Relaxed structures: Ga5As4Sb

A uniaxial stress strained Ga5As4Sb along [0001]. Positive strain is tensile. Indices refer to the conventional cell of the ordered crystal (R3m). On the cubic axes of the simpler crystal in which As and Sb aren't told apart, [0001] is of the type <111>. The atoms and the rest of the lattice relaxed, so that the only stress is the imposed one.

Ga5As4Sb (R3m), -2.4% uniaxial strain along [0001], relaxed in PBEsol (VASP):
{"group": "Cm", "cell": {"a": 7.087, "b": 4.09, "c": 16.398, "beta": 98.29}, "sites": [["As", "2a", 0.0479, 0, 0.1436], ["As", "2a", 0.1496, 0.5, 0.9487], ["As", "2a", 0.2512, 0, 0.7536], ["As", "2a", 0.3529, 0.5, 0.5584], ["Ga", "2a", 0.0996, 0.5, 0.7991], ["Ga", "2a", 0.2013, 0, 0.6041], ["Ga", "2a", 0.3032, 0.5, 0.4098], ["Ga", "2a", 0.3963, 0, 0.1891], ["Ga", "2a", 0.498, 0.5, 0.994], ["Sb", "2a", 0.45, 0, 0.3497]]}

Ga5As4Sb (R3m), -1.2% uniaxial strain along [0001], relaxed in PBEsol (VASP):
{"group": "Cm", "cell": {"a": 7.064, "b": 4.08, "c": 16.594, "beta": 98.15}, "sites": [["As", "2a", 0.0477, 0, 0.1433], ["As", "2a", 0.1495, 0.5, 0.9481], ["As", "2a", 0.2509, 0, 0.7529], ["As", "2a", 0.3525, 0.5, 0.5578], ["Ga", "2a", 0.0999, 0.5, 0.7995], ["Ga", "2a", 0.2014, 0, 0.6043], ["Ga", "2a", 0.3035, 0.5, 0.4101], ["Ga", "2a", 0.3965, 0, 0.1899], ["Ga", "2a", 0.4983, 0.5, 0.9946], ["Sb", "2a", 0.4498, 0, 0.3495]]}

Ga5As4Sb (R3m), +1.2% uniaxial strain along [0001], relaxed in PBEsol (VASP):
{"group": "Cm", "cell": {"a": 7.031, "b": 4.062, "c": 16.987, "beta": 97.92}, "sites": [["As", "2a", 0.1478, 0, 0.4431], ["As", "2a", 0.2491, 0.5, 0.248], ["As", "2a", 0.3509, 0, 0.0528], ["As", "2a", 0.4527, 0.5, 0.8575], ["Ga", "2a", 0.0014, 0, 0.0046], ["Ga", "2a", 0.1033, 0.5, 0.8092], ["Ga", "2a", 0.1963, 0, 0.5891], ["Ga", "2a", 0.2983, 0.5, 0.3949], ["Ga", "2a", 0.3997, 0, 0.1997], ["Sb", "2a", 0.0505, 0.5, 0.6511]]}

Ga5As4Sb (R3m), +2.4% uniaxial strain along [0001], relaxed in PBEsol (VASP):
{"group": "Cm", "cell": {"a": 7.016, "b": 4.053, "c": 17.184, "beta": 97.81}, "sites": [["As", "2a", 0.1478, 0, 0.4435], ["As", "2a", 0.2492, 0.5, 0.2483], ["As", "2a", 0.351, 0, 0.0531], ["As", "2a", 0.4529, 0.5, 0.8579], ["Ga", "2a", 0.0014, 0, 0.0043], ["Ga", "2a", 0.1032, 0.5, 0.8089], ["Ga", "2a", 0.1962, 0, 0.5887], ["Ga", "2a", 0.2981, 0.5, 0.3946], ["Ga", "2a", 0.3995, 0, 0.1994], ["Sb", "2a", 0.0507, 0.5, 0.6513]]}

Ga5As4Sb (R3m), +2.4% uniaxial strain along [0001], other dimensions held, relaxed in PBEsol (VASP):
{"group": "Cm", "cell": {"a": 7.046, "b": 4.071, "c": 17.186, "beta": 97.86}, "sites": [["As", "2a", 0.0472, 0, 0.1423], ["As", "2a", 0.149, 0.5, 0.947], ["As", "2a", 0.2507, 0, 0.7517], ["As", "2a", 0.3522, 0.5, 0.5566], ["Ga", "2a", 0.1003, 0.5, 0.8005], ["Ga", "2a", 0.2019, 0, 0.6053], ["Ga", "2a", 0.3038, 0.5, 0.4111], ["Ga", "2a", 0.3968, 0, 0.191], ["Ga", "2a", 0.4986, 0.5, 0.9956], ["Sb", "2a", 0.4494, 0, 0.3489]]}
